Relaxed structures: SnGeSi6

A uniaxial stress strained SnGeSi6 along [010]. Positive strain is tensile. Indices refer to the conventional cell of the ordered crystal (Amm2). On the tetragonal axes of the simpler crystal in which Ge and Sn aren't told apart, [010] is of the type <100>. The atoms and the rest of the lattice relaxed, so that the only stress is the imposed one.

SnGeSi6 (Amm2), relaxed in PBE (ABINIT):
{"group": "Amm2", "cell": {"a": 3.989, "b": 7.991, "c": 11.317}, "sites": [["Ge", "2b", 0.5, 0, 0.7491], ["Si", "2a", 0, 0, 0.3888], ["Si", "2a", 0, 0, 0.8772], ["Si", "4d", 0, 0.2499, 0.5001], ["Si", "4e", 0.5, 0.241, 0.6173], ["Sn", "2b", 0.5, 0, 0.2501]]}

SnGeSi6 (Amm2), -1.6% uniaxial strain along [010], relaxed in r2SCAN (VASP):
{"group": "Amm2", "cell": {"a": 3.963, "b": 7.805, "c": 11.296}, "sites": [["Ge", "2b", 0.5, 0, 0.7494], ["Si", "2a", 0, 0, 0.3881], ["Si", "2a", 0, 0, 0.876], ["Si", "4d", 0, 0.2496, 0.0006], ["Si", "4e", 0.5, 0.2412, 0.6171], ["Sn", "2b", 0.5, 0, 0.2511]]}

SnGeSi6 (Amm2), -1.6% uniaxial strain along [010], relaxed in PBE (ABINIT):
{"group": "Amm2", "cell": {"a": 3.993, "b": 7.863, "c": 11.382}, "sites": [["Ge", "2b", 0.5, 0, 0.7493], ["Si", "2a", 0, 0, 0.3886], ["Si", "2a", 0, 0, 0.8764], ["Si", "4d", 0, 0.2494, 0.0006], ["Si", "4e", 0.5, 0.2414, 0.6167], ["Sn", "2b", 0.5, 0, 0.2513]]}

SnGeSi6 (Amm2), -0.8% uniaxial strain along [010], relaxed in r2SCAN (VASP):
{"group": "Amm2", "cell": {"a": 3.961, "b": 7.868, "c": 11.264}, "sites": [["Ge", "2b", 0.5, 0, 0.7494], ["Si", "2a", 0, 0, 0.3881], ["Si", "2a", 0, 0, 0.8765], ["Si", "4d", 0, 0.2499, 0.0003], ["Si", "4e", 0.5, 0.241, 0.6174], ["Sn", "2b", 0.5, 0, 0.2505]]}

SnGeSi6 (Amm2), -0.8% uniaxial strain along [010], relaxed in PBE (ABINIT):
{"group": "Amm2", "cell": {"a": 3.991, "b": 7.927, "c": 11.35}, "sites": [["Ge", "2b", 0.5, 0, 0.7492], ["Si", "2a", 0, 0, 0.3887], ["Si", "2a", 0, 0, 0.8768], ["Si", "4d", 0, 0.2498, 0.0003], ["Si", "4e", 0.5, 0.2412, 0.617], ["Sn", "2b", 0.5, 0, 0.2507]]}

SnGeSi6 (Amm2), +0.8% uniaxial strain along [010], relaxed in r2SCAN (VASP):
{"group": "Amm2", "cell": {"a": 3.958, "b": 7.995, "c": 11.199}, "sites": [["Ge", "2b", 0.5, 0, 0.7492], ["Si", "2a", 0, 0, 0.3884], ["Si", "2a", 0, 0, 0.8773], ["Si", "4d", 0, 0.2495, 0.4999], ["Si", "4e", 0.5, 0.2406, 0.618], ["Sn", "2b", 0.5, 0, 0.2494]]}

SnGeSi6 (Amm2), +0.8% uniaxial strain along [010], relaxed in PBE (ABINIT):
{"group": "Amm2", "cell": {"a": 3.988, "b": 8.055, "c": 11.284}, "sites": [["Ge", "2b", 0.5, 0, 0.749], ["Si", "2a", 0, 0, 0.389], ["Si", "2a", 0, 0, 0.8776], ["Si", "4d", 0, 0.2496, 0.4999], ["Si", "4e", 0.5, 0.2409, 0.6175], ["Sn", "2b", 0.5, 0, 0.2496]]}

SnGeSi6 (Amm2), +1.6% uniaxial strain along [010], relaxed in r2SCAN (VASP):
{"group": "Amm2", "cell": {"a": 3.956, "b": 8.059, "c": 11.166}, "sites": [["Ge", "2b", 0.5, 0, 0.7491], ["Si", "2a", 0, 0, 0.3886], ["Si", "2a", 0, 0, 0.8776], ["Si", "4d", 0, 0.2492, 0.4997], ["Si", "4e", 0.5, 0.2405, 0.6182], ["Sn", "2b", 0.5, 0, 0.2489]]}

SnGeSi6 (Amm2), +1.6% uniaxial strain along [010], relaxed in PBE (ABINIT):
{"group": "Amm2", "cell": {"a": 3.986, "b": 8.119, "c": 11.251}, "sites": [["Ge", "2b", 0.5, 0, 0.7489], ["Si", "2a", 0, 0, 0.3891], ["Si", "2a", 0, 0, 0.878], ["Si", "4d", 0, 0.2493, 0.4997], ["Si", "4e", 0.5, 0.2407, 0.6178], ["Sn", "2b", 0.5, 0, 0.2491]]}

SnGeSi6 (Amm2), +1.6% uniaxial strain along [010], other dimensions held, relaxed in r2SCAN (VASP):
{"group": "Amm2", "cell": {"a": 3.96, "b": 8.059, "c": 11.231}, "sites": [["Ge", "2b", 0.5, 0, 0.749], ["Si", "2a", 0, 0, 0.3885], ["Si", "2a", 0, 0, 0.8775], ["Si", "4d", 0, 0.2492, 0.4997], ["Si", "4e", 0.5, 0.2406, 0.6182], ["Sn", "2b", 0.5, 0, 0.2491]]}

SnGeSi6 (Amm2), +1.6% uniaxial strain along [010], other dimensions held, relaxed in PBE (ABINIT):
{"group": "Amm2", "cell": {"a": 3.989, "b": 8.119, "c": 11.317}, "sites": [["Ge", "2b", 0.5, 0, 0.7489], ["Si", "2a", 0, 0, 0.389], ["Si", "2a", 0, 0, 0.8779], ["Si", "4d", 0, 0.2493, 0.4997], ["Si", "4e", 0.5, 0.2408, 0.6178], ["Sn", "2b", 0.5, 0, 0.2492]]}
